Relaxed structures: K2S

Films of K2S with (111) faces were cut to different thicknesses. Each has the bulk's composition, and bare surfaces. The in-plane lattice was held at the bulk's, and all atoms relaxed.

K2S (Fm-3m), relaxed in LDA (GPAW):
{"group": "Fm-3m", "cell": {"a": 7.172}, "sites": [["K", "8c", 0.25, 0.25, 0.25], ["S", "4a", 0, 0, 0]]}

The (111) surface of K2S (Fm-3m), 4.2 Å film, relaxed in LDA (GPAW):
3
Lattice="5.0714 0 0 -2.5357 4.3919 0 0 0 15.0784" pbc="T T F"
K 0 0 6.493
S 0 2.928 7.539
K 2.536 1.464 8.585

The (111) surface of K2S (Fm-3m), 8.3 Å film, relaxed in LDA (GPAW):
6
Lattice="5.0714 0 0 -2.5357 4.3919 0 0 0 19.2351" pbc="T T F"
K 0 0 6.505
S 0 2.928 7.522
K 2.536 1.464 8.593
K 0 2.928 10.643
S 2.536 1.464 11.714
K 0 0 12.731

The (111) surface of K2S (Fm-3m), 12.5 Å film, relaxed in LDA (GPAW):
9
Lattice="5.0714 0 0 -2.5357 4.3919 0 0 0 23.3919" pbc="T T F"
K 0 0 6.503
S 0 2.928 7.521
K 2.536 1.464 8.586
K 0 2.928 10.647
S 2.536 1.464 11.696
K 0 0 12.745
K 2.536 1.464 14.806
S 0 0 15.871
K 0 2.928 16.889

The (111) surface of K2S (Fm-3m), 16.6 Å film, relaxed in LDA (GPAW):
12
Lattice="5.0714 0 0 -2.5357 4.3919 0 0 0 27.5487" pbc="T T F"
K 0 0 6.501
S 0 2.928 7.519
K 2.536 1.464 8.584
K 0 2.928 10.646
S 2.536 1.464 11.695
K 0 0 12.738
K 2.536 1.464 14.81
S 0 0 15.854
K 0 2.928 16.903
K 0 0 18.965
S 0 2.928 20.03
K 2.536 1.464 21.047
